Relaxed structures: Li3TbBi2

Films of Li3TbBi2 with (11-20) faces were cut to different thicknesses. Each has the bulk's composition, and bare surfaces. The in-plane lattice was held at the bulk's, and all atoms relaxed.

Li3TbBi2 (P-3m1), spin-polarized, relaxed in PBEsol:
{"group": "P-3m1", "cell": {"a": 4.625, "c": 7.201}, "sites": [["Bi", "2d", "1/3", "2/3", 0.7459], ["Li", "1a", 0, 0, 0], ["Li", "2d", "1/3", "2/3", 0.1517], ["Tb", "1b", 0, 0, 0.5]]}

Li3TbBi2 (P-3m1), spin-polarized, relaxed in r2SCAN:
{"group": "P-3m1", "cell": {"a": 4.65, "c": 7.337}, "sites": [["Bi", "2d", "1/3", "2/3", 0.7472], ["Li", "1a", 0, 0, 0], ["Li", "2d", "1/3", "2/3", 0.1475], ["Tb", "1b", 0, 0, 0.5]]}

The (11-20) surface of Li3TbBi2 (P-3m1), 9.2 Å film, spin-polarized, relaxed in PBEsol:
24
Lattice="7.2007 0 0 0 8.0106 0 0 0 19.9343" pbc="T T F"
Li 6.147 1.117 6.276
Li 1.053 6.893 6.276
Bi 1.809 1.546 6.438
Bi 5.392 6.465 6.438
Li 0 4.005 6.755
Tb 3.6 4.005 6.864
Tb 3.6 0 8.641
Li 0 0 8.699
Bi 5.434 2.587 8.781
Bi 1.766 5.423 8.781
Li 1.123 2.71 8.875
Li 6.078 5.301 8.875
Li 6.078 1.296 11.06
Li 1.123 6.715 11.06
Bi 1.766 1.418 11.153
Li 0 4.005 11.235
Bi 5.434 6.593 11.153
Tb 3.6 4.005 11.294
Tb 3.6 0 13.07
Li 0 0 13.18
Bi 5.392 2.459 13.496
Bi 1.809 5.551 13.496
Li 1.053 2.888 13.658
Li 6.147 5.123 13.658
